Crystal record: YAl3F12 (Im-3m)

This crystal was derived from ScF3 (Pm-3m) by replacing Sc by Y, then replacing 75% of the Y by Al in an ordered pattern.

VASP relaxed the cell in r2SCAN, with PBE PAW potentials (F, Al, Y_sv), a 520 eV cutoff, Gaussian smearing of 0.02 eV. That geometry also served for the hybrid HSE06@PBE (GPAW). A copy was also relaxed with PBEsol (VASP).

Computing times, on virtual CPUs of a shared server
Method | k-points | One run
r2SCAN (VASP) | 4×4×4 | not given
r2SCAN (GPAW) | 4×4×4 | 3.9 min on 2 CPUs
PBEsol (VASP) | 4×4×4 | not given
MS2 (GPAW) | 4×4×4 | 4.4 min on 2 CPUs
HSE06@PBE (GPAW) | 2×2×2 | 1.7 min on 2 CPUs
One run is the wall time to compute the 16-atom cell from scratch, at fixed geometry with those k-points, plus any analysis of its bands, orbitals and charges, which differs between methods.

The crystal is cubic (Im-3m). Its primitive cell in POSCAR format:
YAl3F12
1.0
3.8075 3.8075 3.8075
-3.8075 3.8075 -3.8075
-3.8075 -3.8075 3.8075
F Al Y
12 3 1
Direct
0 0.75 0.75
0 0.25 0.25
0.5 0.7752 0.2752
0.5 0.2248 0.7248
0.2248 0.2248 0
0.25 0.75 0.5
0.75 0.25 0.5
0.7752 0.7752 0
0.25 0 0.25
0.2248 0.5 0.7248
0.75 0 0.75
0.7752 0.5 0.2752
0 0 0
0 0.5 0.5
0.5 0 0.5
0.5 0.5 0

Y has 6 F at 2.10 Å; Al has 6 F at 1.71 to 1.90 Å.

Band gap (eV): r2SCAN gives 8.02, HSE06@PBE gives 9.47, PBEsol gives 7.12
Formation energy (eV/atom): r2SCAN gives −3.955, PBEsol gives −3.658
Volume per atom (Å³): r2SCAN gives 13.80, PBEsol gives 13.87
Harmonic-mean electron mass (m_e): r2SCAN gives 0.589, PBEsol gives 0.579

In r2SCAN the gap is direct in this ordered cell; the valence edge is mainly F p; the conduction edge is mainly F s and Al s.

At 0 K, the machine-learned potential SevenNet-l3i5 finds it unstable, with imaginary vibration at the zone centre (down to 54i cm⁻¹).